Relaxed structures: Sc2IrBiO8

One point defect at a time was put into Sc2IrBiO8: Bi-on-Sc antisite; F interstitial. The perfect cell has 24 atoms. Its lattice was held, and the atoms relaxed.

Sc2IrBiO8 (Cmmm), spin-polarized, not the ground state, relaxed in r2SCAN:
{"group": "Cmmm", "cell": {"a": 6.673, "b": 6.835, "c": 6.431}, "sites": [["Bi", "2a", 0, 0, 0], ["Ir", "2d", 0, 0, 0.5], ["O", "4g", 0.1881, 0.5, 0], ["O", "4h", 0.2128, 0.5, 0.5], ["O", "8n", 0, 0.1889, 0.2691], ["Sc", "4l", 0, 0.5, 0.2543]]}

Sc2IrBiO8 (Cmmm), spin-polarized, not the ground state, relaxed in PBEsol:
{"group": "Cmmm", "cell": {"a": 6.671, "b": 6.819, "c": 6.429}, "sites": [["Bi", "2a", 0, 0, 0], ["Ir", "2d", 0, 0, 0.5], ["O", "4g", 0.1856, 0.5, 0], ["O", "4h", 0.212, 0.5, 0.5], ["O", "8n", 0, 0.1897, 0.2731], ["Sc", "4l", 0, 0.5, 0.2546]]}

A neutral Bi-on-Sc antisite in Sc2IrBiO8 (Cmmm), 24-atom cell, spin-polarized, not the ground state, relaxed in r2SCAN:
24
Lattice="6.6731 0 0 0 -6.835 0 -3.3365 3.4175 -6.4314" pbc="T T T"
O -2.074 0 -6.405
O 2.074 0 -6.405
Bi 0 -3.418 -4.756
Sc 3.337 0 -4.786
O 3.337 -2.13 -4.714
O 0 -1.248 -4.739
O 0 1.248 -4.739
O 3.337 2.13 -4.714
Ir 3.337 -3.418 -3.223
Ir 0 0 -3.207
O 1.931 0 -3.23
O 4.742 0 -3.23
O -1.44 -3.418 -3.1
O 1.44 -3.418 -3.1
O 0 -5.536 -1.731
O 3.337 -4.725 -1.731
O 3.337 -2.11 -1.731
O 0 -1.299 -1.731
Sc 3.337 0 -1.728
Sc 0 -3.418 -1.543
Bi 3.337 -3.418 -0.059
O 2.074 0 -0.064
O 4.599 0 -0.064
Bi 0 0 -0.015

A neutral Bi-on-Sc antisite in Sc2IrBiO8 (Cmmm), 24-atom cell, spin-polarized, not the ground state, relaxed in PBEsol (doubtful):
24
Lattice="6.6705 0 0 0 -6.8189 0 -3.3353 3.4094 -6.4294" pbc="T T T"
O -2.091 0 -6.399
O 2.091 0 -6.399
Bi 0 -3.409 -4.753
Sc 3.335 0 -4.784
O 3.335 -2.122 -4.678
O 0 -1.239 -4.712
O 0 1.239 -4.712
O 3.335 2.122 -4.678
Ir 3.335 -3.409 -3.217
Ir 0 0 -3.21
O 1.931 0 -3.233
O 4.74 0 -3.233
O -1.449 -3.409 -3.078
O 1.449 -3.409 -3.078
O 0 -5.517 -1.762
O 3.335 -4.718 -1.757
O 3.335 -2.1 -1.757
O 0 -1.302 -1.762
Sc 3.335 0 -1.738
Sc 0 -3.409 -1.544
Bi 3.335 -3.409 -0.059
O 2.084 0 -0.082
O 4.587 0 -0.082
Bi 0 0 -0.018

A neutral F interstitial in Sc2IrBiO8 (Cmmm), 24-atom cell, spin-polarized, not the ground state, relaxed in r2SCAN:
25
Lattice="6.6731 0 0 0 -6.835 0 -3.3365 3.4175 -6.4314" pbc="T T T"
O 1.117 -3.409 -6.399
O -1.344 -3.316 -6.399
Bi 3.194 -3.142 -6.399
O 2.237 -1.028 -6.399
Bi 0.137 -0.196 -6.399
O -1.971 -0.08 -6.399
F 2.302 1.198 -6.399
Sc 3.34 0.091 -4.869
Sc -0.107 -3.495 -4.767
O 0.044 1.232 -4.751
O -0.025 -1.367 -4.581
O 3.431 2.256 -4.628
O 3.459 -2.066 -4.48
O 1.936 -0.01 -3.298
O 1.448 -3.379 -3.163
Ir 0.01 0.013 -3.22
O 4.784 0.038 -3.203
O -1.401 -3.427 -3.068
Ir 3.346 -3.404 -3.146
O 0.122 -5.484 -1.886
O 3.312 -4.785 -1.785
O 0.094 -1.161 -1.738
O 3.38 -2.186 -1.614
Sc 3.23 -0.077 -1.599
Sc 0.004 -3.326 -1.497

A neutral F interstitial in Sc2IrBiO8 (Cmmm), 24-atom cell, spin-polarized, not the ground state, relaxed in PBEsol:
25
Lattice="6.6705 0 0 0 -6.8189 0 -3.3353 3.4094 -6.4294" pbc="T T T"
O 1.098 -3.402 -6.397
O -1.33 -3.312 -6.397
Bi 3.191 -3.134 -6.397
O 2.266 -1.037 -6.397
Bi 0.143 -0.189 -6.397
O -1.979 -0.064 -6.397
F 2.292 1.188 -6.397
Sc 3.344 0.082 -4.866
Sc -0.107 -3.477 -4.764
O 0.038 1.239 -4.719
O -0.025 -1.367 -4.561
O 3.423 2.241 -4.614
O 3.463 -2.056 -4.467
O 1.939 -0.011 -3.297
O 1.44 -3.37 -3.163
Ir 0.011 0.013 -3.219
O 4.776 0.039 -3.201
O -1.396 -3.421 -3.067
Ir 3.346 -3.396 -3.145
O 0.127 -5.466 -1.897
O 3.31 -4.776 -1.803
O 0.088 -1.169 -1.75
O 3.374 -2.171 -1.645
Sc 3.228 -0.068 -1.6
Sc 0.009 -3.327 -1.498
